Relaxed structures: TaNbO5

In TaNbO5, every Nb atom was replaced by V or Sb. Each began in the structure of TaNbO5, and the atoms and the lattice relaxed within its symmetry.

TaNbO5 (Pmn21), relaxed in SCAN (VASP):
{"group": "Pmn2_1", "cell": {"a": 3.816, "b": 3.928, "c": 12.933}, "sites": [["Nb", "2a", 0, 0.9348, 0.1453], ["O", "2a", 0, 0.0047, 0.3157], ["O", "2a", 0, 0.0071, 0.6855], ["O", "2a", 0, 0.482, 0.1489], ["O", "2a", 0, 0.4839, 0.8513], ["O", "2a", 0, 0.9866, 0], ["Ta", "2a", 0, 0.9462, 0.8534]]}

TaNbO5 (Pmn21), relaxed in PBEsol+U (SIESTA):
{"group": "Pmn2_1", "cell": {"a": 3.836, "b": 3.897, "c": 12.974}, "sites": [["Nb", "2a", 0, 0.9519, 0.1451], ["O", "2a", 0, 0.0025, 0.686], ["O", "2a", 0, 0.0041, 0.3156], ["O", "2a", 0, 0.486, 0.8512], ["O", "2a", 0, 0.4861, 0.1501], ["O", "2a", 0, 0.9914, 0.9998], ["Ta", "2a", 0, 0.9633, 0.8523]]}

TaVO5 (Pmn21), relaxed in PBEsol (Quantum ESPRESSO):
{"group": "Pmn2_1", "cell": {"a": 3.735, "b": 3.897, "c": 12.394}, "sites": [["O", "2a", 0, 0.0058, 0.3091], ["O", "2a", 0, 0.0091, 0.6794], ["O", "2a", 0, 0.4806, 0.8577], ["O", "2a", 0, 0.4985, 0.1506], ["O", "2a", 0, 0.9883, 0.0079], ["Ta", "2a", 0, 0.9574, 0.8502], ["V", "2a", 0, 0.9091, 0.1451]]}

TaVO5 (Pmn21), relaxed in SCAN (VASP):
{"group": "Pmn2_1", "cell": {"a": 3.716, "b": 3.919, "c": 12.381}, "sites": [["O", "2a", 0, 0.0059, 0.6791], ["O", "2a", 0, 0.007, 0.3095], ["O", "2a", 0, 0.4776, 0.8569], ["O", "2a", 0, 0.501, 0.1507], ["O", "2a", 0, 0.989, 0.0072], ["Ta", "2a", 0, 0.9403, 0.8515], ["V", "2a", 0, 0.9104, 0.1452]]}

TaVO5 (Pmn21), relaxed in PBEsol+U (SIESTA):
{"group": "Pmn2_1", "cell": {"a": 3.735, "b": 3.905, "c": 12.409}, "sites": [["O", "2a", 0, 0.0033, 0.3092], ["O", "2a", 0, 0.0099, 0.6793], ["O", "2a", 0, 0.4807, 0.8558], ["O", "2a", 0, 0.494, 0.1509], ["O", "2a", 0, 0.9888, 0.0069], ["Ta", "2a", 0, 0.9537, 0.8517], ["V", "2a", 0, 0.9072, 0.1462]]}

TaSbO5 (Amm2), relaxed in SCAN (VASP):
{"group": "Amm2", "cell": {"a": 3.821, "b": 3.84, "c": 12.977}, "sites": [["O", "2a", 0, 0, 0.314], ["O", "2a", 0, 0, 0.6887], ["O", "2a", 0, 0, 0.9999], ["O", "2b", 0.5, 0, 0.1508], ["O", "2b", 0.5, 0, 0.8539], ["Sb", "2a", 0, 0, 0.8503], ["Ta", "2a", 0, 0, 0.1423]]}

TaSbO5 (Amm2), relaxed in PBEsol+U (SIESTA):
{"group": "Amm2", "cell": {"a": 3.855, "b": 3.892, "c": 13.169}, "sites": [["O", "2a", 0, 0, 0.0003], ["O", "2a", 0, 0, 0.3072], ["O", "2a", 0, 0, 0.6849], ["O", "2b", 0.5, 0, 0.1499], ["O", "2b", 0.5, 0, 0.868], ["Sb", "2a", 0, 0, 0.8489], ["Ta", "2a", 0, 0, 0.1408]]}

TaVO5 (Pmn21), held on the lattice of TaNbO5, relaxed in PBEsol (Quantum ESPRESSO):
{"group": "Pmn2_1", "cell": {"a": 3.835, "b": 3.9, "c": 12.95}, "sites": [["O", "2a", 0, 0.0092, 0.3115], ["O", "2a", 0, 0.4877, 0.86], ["O", "2a", 0, 0.5169, 0.1503], ["O", "2a", 0, 0.991, 0.0091], ["O", "2a", 0, 0.9991, 0.6842], ["Ta", "2a", 0, 0.9733, 0.8449], ["V", "2a", 0, 0.9289, 0.1399]]}

TaVO5 (Pmn21), held on the lattice of TaNbO5, relaxed in SCAN (VASP):
{"group": "Pmn2_1", "cell": {"a": 3.816, "b": 3.928, "c": 12.933}, "sites": [["O", "2a", 0, 0.006, 0.3116], ["O", "2a", 0, 0.4911, 0.8585], ["O", "2a", 0, 0.5174, 0.1497], ["O", "2a", 0, 0.9924, 0.0084], ["O", "2a", 0, 0.998, 0.6839], ["Ta", "2a", 0, 0.9557, 0.8473], ["V", "2a", 0, 0.927, 0.1407]]}

TaVO5 (Pmn21), held on the lattice of TaNbO5, relaxed in PBEsol+U (SIESTA):
{"group": "Pmn2_1", "cell": {"a": 3.836, "b": 3.896, "c": 12.976}, "sites": [["O", "2a", 0, 0.009, 0.3111], ["O", "2a", 0, 0.4871, 0.8593], ["O", "2a", 0, 0.5137, 0.1504], ["O", "2a", 0, 0.9919, 0.0074], ["O", "2a", 0, 0.9983, 0.6843], ["Ta", "2a", 0, 0.9709, 0.8469], ["V", "2a", 0, 0.9302, 0.1405]]}
